Relaxed structures: Si3C5

In Si3C5, one C atom in 40 (next to 1 C) was replaced by Al or Ge. All runs used one cell of 64 atoms, in which the atoms and the lattice relaxed.

Al substituting for C (next to 1 C) in Si3C5 (P-43m), 1 in 40, spin-polarized, relaxed in PBEsol:
{"group": "R3m", "cell": {"a": 11.877, "c": 14.674}, "sites": [["Al", "3a", 0, 0, 0.2233], ["C", "3a", 0, 0, 0.0954], ["C", "3a", 0, 0, 0.6255], ["C", "3a", 0, 0, 0.7395], ["C", "9b", 0.0002, 0.5001, 0.2387], ["C", "9b", 0.0002, 0.5001, 0.7394], ["C", "9b", 0.0013, 0.5006, 0.6247], ["C", "9b", 0.0904, 0.1808, 0.9196], ["C", "9b", 0.0931, 0.1863, 0.4266], ["C", "9b", 0.1528, 0.0764, 0.5877], ["C", "9b", 0.1566, 0.0783, 0.0802], ["C", "9b", 0.1669, 0.3338, 0.462], ["C", "18c", 0.0879, 0.4056, 0.9203], ["C", "18c", 0.0903, 0.4096, 0.4209], ["Si", "9b", 0.0835, 0.1669, 0.7918], ["Si", "9b", 0.0929, 0.1859, 0.3027], ["Si", "9b", 0.1674, 0.0837, 0.4595], ["Si", "9b", 0.1691, 0.0845, 0.9551], ["Si", "18c", 0.0013, 0.2503, 0.6259], ["Si", "18c", 0.0837, 0.4168, 0.7915]]}

Ge substituting for C (next to 1 C) in Si3C5 (P-43m), 1 in 40, relaxed in PBEsol:
{"group": "R3m", "cell": {"a": 11.91, "c": 14.611}, "sites": [["C", "3a", 0, 0, 0.1058], ["C", "3a", 0, 0, 0.625], ["C", "3a", 0, 0, 0.7391], ["C", "9b", 0.0004, 0.5002, 0.739], ["C", "9b", 0.0016, 0.5008, 0.6249], ["C", "9b", 0.0902, 0.1804, 0.9196], ["C", "9b", 0.0932, 0.1863, 0.4249], ["C", "9b", 0.1526, 0.0763, 0.587], ["C", "9b", 0.155, 0.0775, 0.0818], ["C", "9b", 0.1668, 0.3336, 0.5723], ["C", "9b", 0.1671, 0.3341, 0.4614], ["C", "18c", 0.0857, 0.4041, 0.9202], ["C", "18c", 0.0904, 0.4101, 0.4205], ["Ge", "3a", 0, 0, 0.2373], ["Si", "9b", 0.0834, 0.1667, 0.7914], ["Si", "9b", 0.095, 0.19, 0.2999], ["Si", "9b", 0.1674, 0.0837, 0.4584], ["Si", "9b", 0.1684, 0.0842, 0.9556], ["Si", "18c", 0.0025, 0.2504, 0.6252], ["Si", "18c", 0.0835, 0.4167, 0.7914]]}
